Computed properties of B12PbSn (P4/mmm)

This crystal was modelled from B12PbSi (P4/mmm; itself made from B6Pb by substitution) by replacing Si by Sn.

GPAW relaxed the cell in PBE, with GPAW's PBE PAW data sets, plane waves to 550 eV, Gaussian smearing of 0.02 eV. That geometry also served for the hybrid HSE06 (VASP) and LAK (VASP). A copy was also relaxed with the machine-learned potential PET-MAD-S 1.6.

Computing times, on virtual CPUs of a shared server
Method | k-points | One run
PBE (GPAW) | 6×6×3 | 81 s on 2 CPUs
LAK (VASP) | 6×6×3 | not given
HSE06 (VASP) | 3×3×2 | not given
PET-MAD-S 1.6 | n/a | under 1 s on 1 CPU
One run is the wall time to compute the 14-atom cell from scratch, at fixed geometry with those k-points, plus any analysis of its bands, orbitals and charges, which differs between methods.

The HSE06 k-mesh misses a band edge, which was reached by a step of 0.34 eV along the PBE bands. Spin-orbit coupling is left out of the properties listed below, though the crystal holds Pb.

Band gap (eV): PBE gives 0.83, HSE06 gives 1.33, LAK gives 1.24
Formation energy (eV/atom): PBE gives 0.150, PET-MAD-S 1.6 gives 0.138
Volume per atom (Å³): PBE gives 10.66, PET-MAD-S 1.6 gives 10.36
Bulk modulus (GPa): PET-MAD-S 1.6 gives 159

In PBE the gap is direct; the valence edge is mainly B p.

At 0 K, PET-MAD-S 1.6 finds it unstable, with imaginary vibration at the zone centre (down to 59i cm⁻¹). In PBE it is unstable against its elements.

{"space_group": "P4/mmm (No. 123)", "abc_angstrom": [4.21, 4.21, 8.42], "angles": [90, 90, 90], "sites": [["B", "2h", 0.5, 0.5, 0.1009], ["B", "8t", 0.2027, 0.5, 0.2491], ["B", "2h", 0.5, 0.5, 0.3982], ["Sn", "1a", 0, 0, 0], ["Pb", "1b", 0, 0, 0.5]]}